Relaxed structures: HgZn5S4Te2

In HgZn5S4Te2, every Zn atom was replaced by Mg or Cd. Each began in the structure of HgZn5S4Te2, and the atoms and the lattice relaxed within its symmetry.

HgZn5S4Te2 (R3), relaxed in HISS:
{"group": "R3", "cell": {"a": 6.978, "c": 19.881}, "sites": [["Hg", "3a", 0, 0, 0.8337], ["S", "3a", 0, 0, 0.9636], ["S", "9b", 0.0027, 0.6516, 0.79], ["Te", "3a", 0, 0, 0.2909], ["Te", "3a", 0, 0, 0.6239], ["Zn", "3a", 0, 0, 0.1597], ["Zn", "3a", 0, 0, 0.4907], ["Zn", "9b", 0.0002, 0.6905, 0.0058]]}

HgMg5S4Te2 (R3), relaxed in PBEsol:
{"group": "R3", "cell": {"a": 7.303, "c": 20.35}, "sites": [["Hg", "3a", 0, 0, 0.8338], ["Mg", "3a", 0, 0, 0.1635], ["Mg", "3a", 0, 0, 0.4788], ["Mg", "9b", 0.0345, 0.6821, 0.6728], ["S", "3a", 0, 0, 0.961], ["S", "9b", 0.0106, 0.6691, 0.7928], ["Te", "3a", 0, 0, 0.2997], ["Te", "3a", 0, 0, 0.6162]]}

HgMg5S4Te2 (R3), relaxed in r2SCAN:
{"group": "R3", "cell": {"a": 7.326, "c": 20.547}, "sites": [["Hg", "3a", 0, 0, 0.8339], ["Mg", "3a", 0, 0, 0.1615], ["Mg", "3a", 0, 0, 0.4835], ["Mg", "9b", 0.0305, 0.676, 0.6727], ["S", "3a", 0, 0, 0.9619], ["S", "9b", 0.0023, 0.6767, 0.1252], ["Te", "3a", 0, 0, 0.2961], ["Te", "3a", 0, 0, 0.6193]]}

HgMg5S4Te2 (R3), relaxed in HISS:
{"group": "R3", "cell": {"a": 7.301, "c": 20.451}, "sites": [["Hg", "3a", 0, 0, 0.1665], ["Mg", "3a", 0, 0, 0.5171], ["Mg", "3a", 0, 0, 0.8381], ["Mg", "9b", 0.0103, 0.6985, 0.9939], ["S", "3a", 0, 0, 0.0389], ["S", "9b", 0.0002, 0.675, 0.8745], ["Te", "3a", 0, 0, 0.381], ["Te", "3a", 0, 0, 0.7032]]}

HgCd5S4Te2 (R3), relaxed in PBEsol:
{"group": "R3", "cell": {"a": 7.409, "c": 20.967}, "sites": [["Cd", "3a", 0, 0, 0.164], ["Cd", "3a", 0, 0, 0.4861], ["Cd", "9b", 0.0302, 0.676, 0.6723], ["Hg", "3a", 0, 0, 0.8324], ["S", "3a", 0, 0, 0.9566], ["S", "9b", 0.0069, 0.6715, 0.7926], ["Te", "3a", 0, 0, 0.2962], ["Te", "3a", 0, 0, 0.6198]]}

HgCd5S4Te2 (R3), relaxed in r2SCAN:
{"group": "R3", "cell": {"a": 7.484, "c": 21.168}, "sites": [["Cd", "3a", 0, 0, 0.1638], ["Cd", "3a", 0, 0, 0.4863], ["Cd", "9b", 0.0297, 0.6758, 0.6722], ["Hg", "3a", 0, 0, 0.8325], ["S", "3a", 0, 0, 0.957], ["S", "9b", 0.0069, 0.6712, 0.7925], ["Te", "3a", 0, 0, 0.296], ["Te", "3a", 0, 0, 0.62]]}

HgCd5S4Te2 (R3), relaxed in HISS:
{"group": "R3", "cell": {"a": 7.444, "c": 21.067}, "sites": [["Cd", "3a", 0, 0, 0.5129], ["Cd", "3a", 0, 0, 0.8367], ["Cd", "9b", 0.008, 0.6956, 0.9945], ["Hg", "3a", 0, 0, 0.1674], ["S", "3a", 0, 0, 0.0432], ["S", "9b", 0.0009, 0.6612, 0.5408], ["Te", "3a", 0, 0, 0.3794], ["Te", "3a", 0, 0, 0.7045]]}
